Tetragonal Ho2SmLa2Co15 from first principles

The starting structure is that of CeLa4Pd15 (P4/mmm), with Ce replaced by Sm, Pd replaced by Co, and the La on one of its sites replaced by Ho.

Method
VASP relaxed the atoms and the lattice in PBE, with PBE PAW potentials (Co, La, Sm_3, Ho_3), a 520 eV cutoff, Gaussian smearing of 0.1 eV and 7×7×1 k-points along the computed cell's own vectors. The spins are collinear and spin–orbit coupling is left out, so no moment has an orbital part. An atom's moment is the part within a sphere round it, so the atoms' moments needn't add up to the cell's. In a test, such moments on V to Ni lay typically 0.2 to 0.4 μB from measured ordered moments.

Computing times, on virtual CPUs of a shared Intel Xeon server
Method | k-points | Work | Runs | Total CPU time
PBE (VASP) | 7×7×1 | 1 cell of 20 atoms, relaxed | 4 | 2.8 h
A total includes any relaxation, mostly from another method's geometry, and further runs for band edges, spin states, other properties or references, whose cells and meshes can differ.

A machine-learned potential finds that the relaxed structure, once disturbed, distorts and gains about 190 meV per atom or more. The atoms moved far, or the cell changed much in shape, as it relaxed. So its bonds may not be those of the starting structure. The 4f electrons of Sm are frozen in the core, as in Sm³⁺, so no computed moment includes theirs. By Hund's rules the free ion has 0.71 μB, from spin and orbit together, and a crystal's field can lower that. The 4f electrons of Ho are frozen in the core, as in Ho³⁺, so no computed moment includes theirs. By Hund's rules the free ion has 10 μB, from spin and orbit together, and a crystal's field can lower that. The PBE formation energy is against the pure elements, each relaxed by the same method, and has no fitted corrections. In a test on known compounds, such values lay typically 0.05 eV per atom from measured enthalpies, and over 0.18 in one case of ten.

Structure
The crystal is tetragonal (P4/mmm). Its 20-atom cell in extended XYZ format, in Å:
20
Lattice="3.9344 0 0 0 3.9344 0 0 0 20.5023" pbc="T T T"
Co 1.967 1.967 0
Co 1.967 1.967 3.12
Co 1.967 1.967 7.952
Co 1.967 1.967 12.551
Co 1.967 1.967 17.382
Co 1.967 0 1.987
Co 1.967 0 6.506
Co 1.967 0 10.251
Co 1.967 0 13.997
Co 1.967 0 18.516
Co 0 1.967 1.987
Co 0 1.967 6.506
Co 0 1.967 10.251
Co 0 1.967 13.997
Co 0 1.967 18.516
La 0 0 4.379
La 0 0 16.123
Sm 0 0 0
Ho 0 0 8.406
Ho 0 0 12.096

Spin moments in μB, without the 4f electrons of Sm and Ho, in the same order of atoms:
PBE: 1.14 1.61 1.40 1.40 1.61 1.29 1.16 1.16 1.16 1.29 1.29 1.16 1.16 1.16 1.29 −0.19 −0.19 −0.22 −0.30 −0.30

Results
Net spin moment of the 20-atom cell, without the 4f electrons of Sm and Ho: PBE gives 17.58 μB
Formation energy: PBE gives 0.225 eV/atom
Volume: PBE gives 15.87 Å³ per atom

In PBE the state given has parallel spins, and no gap or one of under 0.1 eV. Its spins started with sizes of 2.5 μB on Co. The crystal was relaxed from a start with parallel spins. No other order was tried, so the true one is left open. The relaxation kept the symmetry of the atoms and their starting spins. Any distortions of under 0.02 Å were then averaged out.

As the formation energy is positive, the crystal is unstable against its elements in this method.